Relaxed structures: In5AlN6

The amount of O in In5AlN6 was varied, by putting it in place of one N atom (site 4 of 4) in cells of 24 and 12 atoms. In each cell the atoms and the lattice relaxed.

O substituting for N (site 4 of 4) in In5AlN6 (R3), 8.33% O, relaxed in r2SCAN (VASP):
24
Lattice="3.0094 5.2124 0 6.0188 0 0 0 -3.4749 -11.2806" pbc="T T T"
In 3.009 1.737 -11.243
O 3.009 -1.737 -9.435
N 6.019 0 -9.223
N 3.009 1.737 -9.074
In 5.027 -1.696 -8.418
In 1.965 -0.011 -8.418
In 5.046 1.707 -8.418
N 5.084 -1.557 -6.252
N 1.816 -0.031 -6.252
N 5.138 1.589 -6.252
In 3.009 1.737 -5.682
Al 6.019 0 -5.609
In 6.019 3.475 -5.565
N 6.019 0 -3.691
N 3.009 1.737 -3.556
N 6.019 3.475 -3.404
In 1.975 0.041 -2.813
In 4.996 1.69 -2.813
In 8.076 3.481 -2.813
N 2.077 0.179 -0.619
N 4.825 1.71 -0.619
N 2.126 3.324 -0.619
Al 3.009 1.737 -0.052
In 6.019 3.475 -0.089

O substituting for N (site 4 of 4) in In5AlN6 (R3), 8.33% O, relaxed in PBEsol (GPAW):
24
Lattice="2.9974 5.1916 0 5.9948 0 0 0 -3.4611 -11.2524" pbc="T T T"
In 2.997 1.731 -11.217
O 2.997 -1.731 -9.391
N 5.995 0 -9.198
N 2.997 1.731 -9.059
In 5.008 -1.693 -8.395
In 1.959 -0.008 -8.395
In 5.022 1.701 -8.395
N 5.058 -1.563 -6.241
N 1.822 -0.029 -6.241
N 5.109 1.593 -6.241
In 2.997 1.731 -5.664
Al 5.995 0 -5.596
In 5.995 3.461 -5.554
N 5.995 0 -3.671
N 2.997 1.731 -3.544
N 5.995 3.461 -3.404
In 1.968 0.037 -2.804
In 4.978 1.686 -2.804
In 8.04 3.468 -2.804
N 2.064 0.166 -0.622
N 4.819 1.705 -0.622
N 2.109 3.321 -0.622
Al 2.997 1.731 -0.055
In 5.995 3.461 -0.083

O substituting for N (site 4 of 4) in In5AlN6 (R3), 16.7% O, relaxed in r2SCAN (VASP):
12
Lattice="3.0012 5.1983 0 6.0025 0 0 -3.0012 -1.7328 -5.7045" pbc="T T T"
In 6.003 3.466 -5.654
O 0 0 -3.876
N 3.001 1.733 -3.589
N 6.002 3.466 -3.483
In 1.991 0.031 -2.803
In 4.98 1.709 -2.803
In 2.032 3.458 -2.803
N 2.078 0.171 -0.615
N 4.815 1.714 -0.615
N 2.111 3.313 -0.615
Al 3.001 1.733 -0.042
In 6.002 3.466 -0.028

O substituting for N (site 4 of 4) in In5AlN6 (R3), 16.7% O, relaxed in PBEsol (GPAW):
12
Lattice="2.9911 5.1807 0 5.9822 0 0 -2.9911 -1.7269 -5.6854" pbc="T T T"
In 5.982 3.454 -5.638
O 0 0 -3.837
N 2.991 1.727 -3.576
N 5.982 3.454 -3.479
In 1.988 0.028 -2.793
In 4.964 1.708 -2.793
In 2.021 3.445 -2.793
N 2.065 0.16 -0.619
N 4.811 1.709 -0.619
N 2.097 3.312 -0.619
Al 2.991 1.727 -0.043
In 5.982 3.454 -0.026
